Relaxed structures: BeSiSb2

In BeSiSb2, a fraction x of the Sb atoms was replaced by Bi. Every composition used one cell of 8 atoms with 4 of these sites, and the atoms and the lattice relaxed.

BeSiSb2 (I-42d), relaxed in AM05 (VASP):
{"group": "I-42d", "cell": {"a": 5.796, "c": 11.599}, "sites": [["Be", "4a", 0, 0, 0], ["Sb", "8d", 0.2266, 0.75, 0.125], ["Si", "4b", 0, 0, 0.5]]}

BeSiSb2 (I-42d), relaxed in r2SCAN+SOC (our DFT code):
{"group": "I-42d", "cell": {"a": 5.814, "c": 11.627}, "sites": [["Be", "4a", 0, 0, 0], ["Sb", "8d", 0.2287, 0.75, 0.125], ["Si", "4b", 0, 0, 0.5]]}

BeSiSb2 (I-42d), relaxed in HISS+SOC (our DFT code):
{"group": "I-42d", "cell": {"a": 5.778, "c": 11.552}, "sites": [["Be", "4a", 0, 0, 0], ["Sb", "8d", 0.2302, 0.75, 0.125], ["Si", "4b", 0, 0, 0.5]]}

Be2Si2BiSb3 (C2), relaxed in PBEsol (our DFT code):
{"group": "C2", "cell": {"a": 13.043, "b": 5.814, "c": 5.835, "beta": 116.5}, "sites": [["Be", "4c", 0.1288, 0.1305, 0.3692], ["Bi", "2b", 0, 0.9057, 0.5], ["Sb", "2a", 0, 0.3498, 0], ["Sb", "4c", 0.2499, 0.3723, 0.7286], ["Si", "4c", 0.1258, 0.6195, 0.8787]]}

Be2Si2BiSb3 (C2), relaxed in SCAN+rVV10 (VASP):
{"group": "C2", "cell": {"a": 13.061, "b": 5.828, "c": 5.845, "beta": 116.5}, "sites": [["Be", "4c", 0.1284, 0.1302, 0.37], ["Bi", "2b", 0, 0.9031, 0.5], ["Sb", "2a", 0, 0.3509, 0], ["Sb", "4c", 0.2499, 0.3729, 0.7293], ["Si", "4c", 0.1259, 0.6198, 0.879]]}

Be2Si2BiSb3 (C2), relaxed in HSE06 (our DFT code):
{"group": "C2", "cell": {"a": 13.071, "b": 5.832, "c": 5.849, "beta": 116.53}, "sites": [["Be", "4c", 0.1286, 0.1302, 0.3695], ["Bi", "2b", 0, 0.9032, 0.5], ["Sb", "2a", 0, 0.3521, 0], ["Sb", "4c", 0.2499, 0.3725, 0.7305], ["Si", "4c", 0.1258, 0.6196, 0.8787]]}

Be2Si2BiSb3 (C2), relaxed in HISS+SOC (our DFT code):
{"group": "C2", "cell": {"a": 13.018, "b": 5.816, "c": 5.828, "beta": 116.45}, "sites": [["Be", "4c", 0.1285, 0.1304, 0.3698], ["Bi", "2b", 0, 0.9015, 0.5], ["Sb", "2a", 0, 0.3534, 0], ["Sb", "4c", 0.2499, 0.3725, 0.732], ["Si", "4c", 0.1259, 0.6197, 0.8789]]}

BeSiBiSb (Cc), relaxed in PBEsol (our DFT code):
{"group": "Cc", "cell": {"a": 8.307, "b": 8.309, "c": 7.198, "beta": 125.13}, "sites": [["Be", "4a", 0.3694, 0.3653, 0.4998], ["Bi", "4a", 0.4872, 0.3902, 0.2499], ["Sb", "4a", 0.0128, 0.3649, 0.2502], ["Si", "4a", 0.3807, 0.1219, 0.0001]]}

BeSiBiSb (Cc), relaxed in AM05 (VASP):
{"group": "Cc", "cell": {"a": 8.34, "b": 8.342, "c": 7.225, "beta": 125.11}, "sites": [["Be", "4a", 0.3692, 0.3651, 0.4998], ["Bi", "4a", 0.4873, 0.3902, 0.2499], ["Sb", "4a", 0.0126, 0.3651, 0.2502], ["Si", "4a", 0.3808, 0.1218, 0.0001]]}

BeSiBiSb (Cc), relaxed in SCAN+rVV10 (VASP):
{"group": "Cc", "cell": {"a": 8.317, "b": 8.319, "c": 7.2, "beta": 125.13}, "sites": [["Be", "4a", 0.3696, 0.3665, 0.4998], ["Bi", "4a", 0.4881, 0.3891, 0.25], ["Sb", "4a", 0.0121, 0.3649, 0.2501], ["Si", "4a", 0.3803, 0.1218, 0.0002]]}

BeSiBiSb (Cc), relaxed in r2SCAN+SOC (our DFT code):
{"group": "Cc", "cell": {"a": 8.36, "b": 8.362, "c": 7.235, "beta": 125.08}, "sites": [["Be", "4a", 0.3692, 0.3656, 0.4999], ["Bi", "4a", 0.488, 0.3895, 0.25], ["Sb", "4a", 0.0119, 0.3657, 0.2501], ["Si", "4a", 0.3808, 0.1217, 0.0001]]}

BeSiBiSb (Cc), relaxed in HSE06 (our DFT code):
{"group": "Cc", "cell": {"a": 8.328, "b": 8.33, "c": 7.213, "beta": 125.17}, "sites": [["Be", "4a", 0.3696, 0.3658, 0.4998], ["Bi", "4a", 0.4882, 0.389, 0.2499], ["Sb", "4a", 0.0117, 0.3658, 0.2502], ["Si", "4a", 0.3805, 0.122, 0.0001]]}

BeSiBiSb (Cc), relaxed in HISS+SOC (our DFT code):
{"group": "Cc", "cell": {"a": 8.3, "b": 8.301, "c": 7.182, "beta": 125.1}, "sites": [["Be", "4a", 0.3695, 0.3663, 0.4999], ["Bi", "4a", 0.4889, 0.3884, 0.25], ["Sb", "4a", 0.0111, 0.3663, 0.2501], ["Si", "4a", 0.3804, 0.1218, 0.0001]]}

Be2Si2Bi3Sb (C2), relaxed in SCAN+rVV10 (VASP):
{"group": "C2", "cell": {"a": 13.265, "b": 5.934, "c": 5.913, "beta": 116.35}, "sites": [["Be", "4c", 0.1216, 0.8697, 0.8632], ["Bi", "2a", 0, 0.1012, 0], ["Bi", "4c", 0.25, 0.1269, 0.7777], ["Sb", "2b", 0, 0.6452, 0.5], ["Si", "4c", 0.124, 0.3802, 0.3774]]}

Be2Si2Bi3Sb (C2), relaxed in HISS+SOC (our DFT code):
{"group": "C2", "cell": {"a": 13.243, "b": 5.921, "c": 5.907, "beta": 116.34}, "sites": [["Be", "4c", 0.1215, 0.8696, 0.8629], ["Bi", "2a", 0, 0.1028, 0], ["Bi", "4c", 0.25, 0.1272, 0.7764], ["Sb", "2b", 0, 0.6427, 0.5], ["Si", "4c", 0.1242, 0.3804, 0.3775]]}

BeSiBi2 (I-42d), relaxed in PBEsol (our DFT code):
{"group": "I-42d", "cell": {"a": 5.97, "c": 12.009}, "sites": [["Be", "4a", 0, 0, 0], ["Bi", "8d", 0.2234, 0.75, 0.125], ["Si", "4b", 0, 0, 0.5]]}

BeSiBi2 (I-42d), relaxed in SCAN+rVV10 (VASP):
{"group": "I-42d", "cell": {"a": 5.968, "c": 11.989}, "sites": [["Be", "4a", 0, 0, 0], ["Bi", "8d", 0.2246, 0.75, 0.125], ["Si", "4b", 0, 0, 0.5]]}

BeSiBi2 (I-42d), relaxed in r2SCAN+SOC (our DFT code):
{"group": "I-42d", "cell": {"a": 6.012, "c": 12.09}, "sites": [["Be", "4a", 0, 0, 0], ["Bi", "8d", 0.2239, 0.75, 0.125], ["Si", "4b", 0, 0, 0.5]]}

BeSiBi2 (I-42d), relaxed in HSE06 (our DFT code):
{"group": "I-42d", "cell": {"a": 5.984, "c": 12.017}, "sites": [["Be", "4a", 0, 0, 0], ["Bi", "8d", 0.2254, 0.75, 0.125], ["Si", "4b", 0, 0, 0.5]]}

BeSiBi2 (I-42d), relaxed in HISS+SOC (our DFT code):
{"group": "I-42d", "cell": {"a": 5.961, "c": 11.98}, "sites": [["Be", "4a", 0, 0, 0], ["Bi", "8d", 0.2258, 0.75, 0.125], ["Si", "4b", 0, 0, 0.5]]}
